Relaxed structures: Au2PdInSn4

Biaxial strain was applied to Au2PdInSn4 in the (001) plane. Positive strain is tensile. Indices refer to the conventional cell of the ordered crystal (P2/m). The atoms and the rest of the lattice relaxed, so that the only stress is the imposed one.

Au2PdInSn4 (P2/m), -0.75% biaxial strain in the (001) plane, relaxed in r2SCAN (VASP):
{"group": "P2/m", "cell": {"a": 5.547, "b": 4.336, "c": 7.858, "beta": 92.26}, "sites": [["Au", "1a", 0, 0, 0], ["Au", "1h", 0.5, 0.5, 0.5], ["In", "1f", 0, 0.5, 0.5], ["Pd", "1d", 0.5, 0, 0], ["Sn", "2m", 0.296, 0, 0.3084], ["Sn", "2n", 0.2681, 0.5, 0.8474]]}

Au2PdInSn4 (P2/m), -0.75% biaxial strain in the (001) plane, relaxed in PBEsol (VASP):
{"group": "P2/m", "cell": {"a": 5.489, "b": 4.301, "c": 7.831, "beta": 92.08}, "sites": [["Au", "1a", 0, 0, 0], ["Au", "1h", 0.5, 0.5, 0.5], ["In", "1f", 0, 0.5, 0.5], ["Pd", "1d", 0.5, 0, 0], ["Sn", "2m", 0.2945, 0, 0.3078], ["Sn", "2n", 0.2664, 0.5, 0.8476]]}

Au2PdInSn4 (P2/m), +0.75% biaxial strain in the (001) plane, relaxed in r2SCAN (VASP):
{"group": "P2/m", "cell": {"a": 5.631, "b": 4.402, "c": 7.706, "beta": 92.47}, "sites": [["Au", "1a", 0, 0, 0], ["Au", "1h", 0.5, 0.5, 0.5], ["In", "1f", 0, 0.5, 0.5], ["Pd", "1d", 0.5, 0, 0], ["Sn", "2m", 0.2976, 0, 0.3126], ["Sn", "2n", 0.2686, 0.5, 0.8517]]}

Au2PdInSn4 (P2/m), +0.75% biaxial strain in the (001) plane, relaxed in PBEsol (VASP):
{"group": "P2/m", "cell": {"a": 5.572, "b": 4.366, "c": 7.67, "beta": 92.25}, "sites": [["Au", "1a", 0, 0, 0], ["Au", "1h", 0.5, 0.5, 0.5], ["In", "1f", 0, 0.5, 0.5], ["Pd", "1d", 0.5, 0, 0], ["Sn", "2m", 0.2958, 0, 0.3123], ["Sn", "2n", 0.2674, 0.5, 0.8516]]}

Au2PdInSn4 (P2/m), +1.5% biaxial strain in the (001) plane, relaxed in r2SCAN (VASP):
{"group": "P2/m", "cell": {"a": 5.673, "b": 4.435, "c": 7.631, "beta": 92.3}, "sites": [["Au", "1a", 0, 0, 0], ["Au", "1h", 0.5, 0.5, 0.5], ["In", "1f", 0, 0.5, 0.5], ["Pd", "1d", 0.5, 0, 0], ["Sn", "2m", 0.2971, 0, 0.3149], ["Sn", "2n", 0.2696, 0.5, 0.8536]]}

Au2PdInSn4 (P2/m), +1.5% biaxial strain in the (001) plane, relaxed in PBEsol (VASP):
{"group": "P2/m", "cell": {"a": 5.614, "b": 4.398, "c": 7.593, "beta": 92.09}, "sites": [["Au", "1a", 0, 0, 0], ["Au", "1h", 0.5, 0.5, 0.5], ["In", "1f", 0, 0.5, 0.5], ["Pd", "1d", 0.5, 0, 0], ["Sn", "2m", 0.2953, 0, 0.3145], ["Sn", "2n", 0.2683, 0.5, 0.8536]]}

Au2PdInSn4 (P2/m), +1.5% biaxial strain in the (001) plane, other dimensions held, relaxed in r2SCAN (VASP):
{"group": "P2/m", "cell": {"a": 5.673, "b": 4.435, "c": 7.78, "beta": 92.5}, "sites": [["Au", "1a", 0, 0, 0], ["Au", "1h", 0.5, 0.5, 0.5], ["In", "1f", 0, 0.5, 0.5], ["Pd", "1d", 0.5, 0, 0], ["Sn", "2m", 0.3007, 0, 0.3117], ["Sn", "2n", 0.269, 0.5, 0.8528]]}

Au2PdInSn4 (P2/m), +1.5% biaxial strain in the (001) plane, other dimensions held, relaxed in PBEsol (VASP):
{"group": "P2/m", "cell": {"a": 5.614, "b": 4.398, "c": 7.75, "beta": 92.27}, "sites": [["Au", "1a", 0, 0, 0], ["Au", "1h", 0.5, 0.5, 0.5], ["In", "1f", 0, 0.5, 0.5], ["Pd", "1d", 0.5, 0, 0], ["Sn", "2m", 0.2994, 0, 0.3113], ["Sn", "2n", 0.2675, 0.5, 0.8527]]}
